Relaxed structures: TaWSi4

A uniaxial stress strained TaWSi4 along [001]. Positive strain is tensile. Indices refer to the conventional cell of the ordered crystal (Cmmm). On the tetragonal axes of the simpler crystal in which Ta and W aren't told apart, [001] is of the type <110>. The atoms and the rest of the lattice relaxed, so that the only stress is the imposed one.

TaWSi4 (Cmmm), relaxed in PBEsol:
{"group": "Cmmm", "cell": {"a": 4.567, "b": 7.966, "c": 4.568}, "sites": [["Si", "4i", 0, 0.3335, 0], ["Si", "4j", 0, 0.1669, 0.5], ["Ta", "2c", 0, 0.5, 0.5], ["W", "2a", 0, 0, 0]]}

TaWSi4 (Cmmm), -0.75% uniaxial strain along [001], relaxed in PBEsol:
{"group": "Cmmm", "cell": {"a": 4.569, "b": 7.979, "c": 4.534}, "sites": [["Si", "4i", 0, 0.3333, 0], ["Si", "4j", 0, 0.1671, 0.5], ["Ta", "2c", 0, 0.5, 0.5], ["W", "2a", 0, 0, 0]]}

TaWSi4 (Cmmm), -0.75% uniaxial strain along [001], relaxed in r2SCAN:
{"group": "Cmmm", "cell": {"a": 4.584, "b": 7.97, "c": 4.549}, "sites": [["Si", "4i", 0, 0.3335, 0], ["Si", "4j", 0, 0.1669, 0.5], ["Ta", "2c", 0, 0.5, 0.5], ["W", "2a", 0, 0, 0]]}

TaWSi4 (Cmmm), -1.5% uniaxial strain along [001], relaxed in PBEsol:
{"group": "Cmmm", "cell": {"a": 4.57, "b": 7.994, "c": 4.5}, "sites": [["Si", "4i", 0, 0.333, 0], ["Si", "4j", 0, 0.1673, 0.5], ["Ta", "2c", 0, 0.5, 0.5], ["W", "2a", 0, 0, 0]]}

TaWSi4 (Cmmm), -1.5% uniaxial strain along [001], relaxed in r2SCAN:
{"group": "Cmmm", "cell": {"a": 4.585, "b": 7.983, "c": 4.514}, "sites": [["Si", "4i", 0, 0.3332, 0], ["Si", "4j", 0, 0.1671, 0.5], ["Ta", "2c", 0, 0.5, 0.5], ["W", "2a", 0, 0, 0]]}

TaWSi4 (Cmmm), -2.25% uniaxial strain along [001], relaxed in PBEsol:
{"group": "Cmmm", "cell": {"a": 4.571, "b": 8.01, "c": 4.466}, "sites": [["Si", "4i", 0, 0.3327, 0], ["Si", "4j", 0, 0.1676, 0.5], ["Ta", "2c", 0, 0.5, 0.5], ["W", "2a", 0, 0, 0]]}

TaWSi4 (Cmmm), -2.25% uniaxial strain along [001], relaxed in r2SCAN:
{"group": "Cmmm", "cell": {"a": 4.585, "b": 7.998, "c": 4.48}, "sites": [["Si", "4i", 0, 0.3329, 0], ["Si", "4j", 0, 0.1674, 0.5], ["Ta", "2c", 0, 0.5, 0.5], ["W", "2a", 0, 0, 0]]}

TaWSi4 (Cmmm), -2.25% uniaxial strain along [001], other dimensions held, relaxed in PBEsol:
{"group": "Cmmm", "cell": {"a": 4.567, "b": 7.966, "c": 4.466}, "sites": [["Si", "4i", 0, 0.3327, 0], ["Si", "4j", 0, 0.1675, 0.5], ["Ta", "2c", 0, 0.5, 0.5], ["W", "2a", 0, 0, 0]]}

TaWSi4 (Cmmm), -2.25% uniaxial strain along [001], other dimensions held, relaxed in r2SCAN:
{"group": "Cmmm", "cell": {"a": 4.582, "b": 7.958, "c": 4.48}, "sites": [["Si", "4i", 0, 0.3329, 0], ["Si", "4j", 0, 0.1673, 0.5], ["Ta", "2c", 0, 0.5, 0.5], ["W", "2a", 0, 0, 0]]}
